Relaxed structures: Sb2TaNbTe8

In a sheet of Sb2TaNbTe8, every Te atom was replaced by S or Se. Each began in the structure of Sb2TaNbTe8, and the atoms and the in-plane lattice relaxed within its symmetry.

A sheet of Sb2TaNbTe8, relaxed in PBEsol (VASP):
12
Lattice="-6.206 -3.6775 0 6.206 -3.6775 0 0 0 17.7441" pbc="T T F"
Te -3.82 -3.678 6.524
Te 2.305 -3.678 6.483
Te -0.242 -5.534 7.387
Te -0.242 -1.821 7.387
Sb -2.851 -5.55 8.756
Sb -2.851 -1.805 8.756
Nb -5.074 -3.677 9.087
Ta 1.073 -3.678 9.07
Te -1.352 -3.678 10.599
Te 4.934 -3.678 10.662
Te 1.208 -5.503 11.242
Te 1.208 -1.852 11.242

A sheet of Sb2TaNbTe8, relaxed in PBE (SIESTA):
12
Lattice="-6.3767 -3.8094 0 6.3767 -3.8094 0 0 0 17.7441" pbc="T T F"
Te 2.329 -3.809 6.444
Te -3.845 -3.809 6.535
Te -0.207 -5.755 7.38
Te -0.207 -1.863 7.38
Sb -2.913 -5.794 8.738
Sb -2.913 -1.825 8.738
Nb -5.171 -3.809 9.112
Ta 1.049 -3.809 9.08
Te -1.513 -3.809 10.563
Te 5.099 -3.809 10.708
Te 1.216 -5.686 11.259
Te 1.216 -1.932 11.259

A sheet of Sb2TaNbS8, relaxed in PBEsol (VASP):
12
Lattice="-6.4955 -3.5421 0 6.4955 -3.5421 0 0 0 17.1153" pbc="T T F"
S -0.436 -5.306 7.217
S -3.95 -3.542 7.175
S 2.529 -3.542 7.164
S -0.436 -1.778 7.217
Sb -2.665 -5.313 8.607
Nb -5.914 -3.542 8.633
Ta 0.581 -3.542 8.627
Sb -2.665 -1.771 8.607
S 1.616 -5.303 10.024
S 1.616 -1.781 10.024
S -1.365 -3.542 10.068
S 5.119 -3.542 10.059

A sheet of Sb2TaNbS8, relaxed in PBE (SIESTA):
12
Lattice="-6.6338 -3.6341 0 6.6338 -3.6341 0 0 0 17.1153" pbc="T T F"
S 2.555 -3.634 7.119
S -0.379 -5.469 7.223
S -4.053 -3.634 7.157
S -0.379 -1.799 7.223
Sb -2.746 -5.451 8.525
Sb -2.746 -1.817 8.525
Ta 0.501 -3.634 8.584
Nb -6.019 -3.634 8.834
S 1.644 -5.406 10.039
S 1.644 -1.862 10.039
S -1.38 -3.634 10.055
S 5.262 -3.634 10.097

A sheet of Sb2TaNbSe8, relaxed in PBEsol (VASP):
12
Lattice="-6.7798 -3.6584 0 6.7798 -3.6584 0 0 0 17.3587" pbc="T T F"
Se -4.158 -3.658 7.159
Se 2.599 -3.658 7.152
Se -0.404 -5.484 7.256
Se -0.404 -1.833 7.256
Sb -2.798 -5.486 8.615
Sb -2.798 -1.831 8.615
Nb -6.214 -3.658 8.871
Ta 0.574 -3.658 8.861
Se 1.747 -5.477 10.276
Se -1.448 -3.658 10.297
Se 5.326 -3.658 10.291
Se 1.747 -1.84 10.276

A sheet of Sb2TaNbSe8, relaxed in PBE (SIESTA):
12
Lattice="-6.953 -3.7736 0 6.953 -3.7736 0 0 0 17.3587" pbc="T T F"
Se -4.266 -3.774 7.136
Se 2.673 -3.774 7.113
Se -0.381 -5.675 7.247
Se -0.381 -1.872 7.247
Sb -2.886 -5.662 8.579
Sb -2.886 -1.885 8.579
Ta 0.511 -3.774 8.815
Nb -6.351 -3.774 8.982
Se 1.768 -5.623 10.283
Se -1.458 -3.774 10.32
Se 5.498 -3.774 10.338
Se 1.768 -1.924 10.283
